Ti7Nb3 (C2/m)

The starting structure is a calculated one from the Alexandria database (agm005536010).

How was it computed?
Structure relaxed by PBEsol in our DFT code. Also run on that structure: the hybrid HSE06 (our DFT code) and r2SCAN (VASP). Relaxed separately: the machine-learned potential PET-OMat-S.

Computing times, on virtual CPUs of a shared AMD EPYC server
Method | k-points | One run
PBEsol (our DFT code) | 7×7×6 | 80 s on 1 CPU
r2SCAN (VASP) | 7×7×6 | not given
HSE06 (our DFT code) | 7×7×6 | 91 s on 8 CPUs
HSEsol (our DFT code) | 7×7×6 | 91 s on 8 CPUs
PET-OMat-S | n/a | under 1 s on 1 CPU
One run is the wall time to compute the 10-atom cell from scratch, at fixed geometry with those k-points, plus any analysis of its bands, orbitals and charges, which differs between methods.

PBEsol: This metal's shear constants change too much with the k-mesh or smearing to give. HSE06 tends to make a metal's bands too wide and its moments too large, so a GGA is often nearer to measurement. The density of states is a broadened average over interpolated bands, and can be 20% or more from the value at the Fermi level itself.

Where are the atoms?
{"space_group": "C2/m (No. 12)", "abc_angstrom": [13.585, 4.594, 5.624], "angles": [90, 107.4, 90], "sites": [["Ti", "2a", 0, 0, 0], ["Ti", "4i", 0.1974, 0, 0.7654], ["Ti", "4i", 0.6074, 0, 0.3849], ["Ti", "4i", 0.3998, 0, 0.121], ["Nb", "2c", 0, 0, 0.5], ["Nb", "4i", 0.2036, 0, 0.2695]]}

What does the calculation predict?
Property | Method and value
Formation energy (eV/atom) | PBEsol gives 0.052, PET-OMat-S gives 0.056
Volume per atom (Å³) | PBEsol gives 16.74, PET-OMat-S gives 17.44
Bulk modulus (GPa) | PBEsol gives 129, PET-OMat-S gives 112
Density of states at E_F (states/eV per atom) | PBEsol gives 1.62, HSE06 gives 1.08, r2SCAN gives 1.48
Highest phonon at Γ (cm⁻¹) | PBEsol gives 248, PET-OMat-S gives 220

It has no band gap in PBEsol, and the states at the Fermi level are mainly Ti d. It has none in HSE06 or HSEsol either.

What is known of its stability?
At 0 K, PET-OMat-S finds it unstable, with imaginary vibration at the zone centre (down to 50i cm⁻¹). In PBEsol it is unstable against its elements.